Crystal record: La3Te2S (I4/mmm)

La3Te2S was modelled from LaTe (Fm-3m) by replacing 33.3% of the Te by S in an ordered pattern. Its cell repeats the parent's along one axis only, so it is a superlattice, whose gap and energy can be far from those of a well-mixed alloy.

We optimised the atoms and lattice with plane-wave r2SCAN in our DFT code, keeping the symmetry. For comparison we relaxed it with the machine-learned potential PET-OMAD-S and WC (Quantum ESPRESSO).

Computing times, on virtual CPUs of a shared Intel Xeon (Granite Rapids) server
Method | k-points | One run
r2SCAN (our DFT code) | 6×6×6 | 94 s on 1 CPU
r2SCAN (VASP) | 6×6×6 | not given
WC (Quantum ESPRESSO) | 6×6×6 | not given
r2SCAN+D3(BJ)-ATM (our DFT code) | 6×6×6 | 67 s on 1 CPU
PET-OMAD-S | n/a | under 1 s on 1 CPU
One run is the wall time to compute the 6-atom cell from scratch, at fixed geometry with those k-points, plus any analysis of its bands, orbitals and charges, which differs between methods.

The formation energy's elemental references include the S8 molecule. The density of states is a broadened average over interpolated bands, and can be 20% or more from the value at the Fermi level itself.

data_La3Te2S
_symmetry_space_group_name_H-M 'I4/mmm'
_symmetry_Int_Tables_number 139
_cell_length_a 4.45
_cell_length_b 4.45
_cell_length_c 19.078
_cell_angle_alpha 90
_cell_angle_beta 90
_cell_angle_gamma 90
loop_
_atom_site_label
_atom_site_fract_x
_atom_site_fract_y
_atom_site_fract_z
S1 0 0 0.5
Te1 0 0 0.1728
La1 0 0 0.3516
La2 0 0 0

Formation energy (eV/atom): r2SCAN gives −1.988, PET-OMAD-S gives −1.595, WC gives −1.756
Volume per atom (Å³): r2SCAN gives 31.48, PET-OMAD-S gives 30.00, WC gives 30.15
Bulk modulus (GPa): r2SCAN gives 61, PET-OMAD-S gives 61
Density of states within 0.4 eV of E_F (states/eV per atom): r2SCAN gives 0.56, WC gives 0.55
Shear modulus (GPa): r2SCAN gives 29, PET-OMAD-S gives 16

It has no band gap in r2SCAN, and the states at the Fermi level are mainly La d.

At 0 K, r2SCAN finds no imaginary vibration at the zone centre, though PET-OMAD-S finds it unstable, with imaginary vibration in a supercell of 24 atoms (down to 41i cm⁻¹).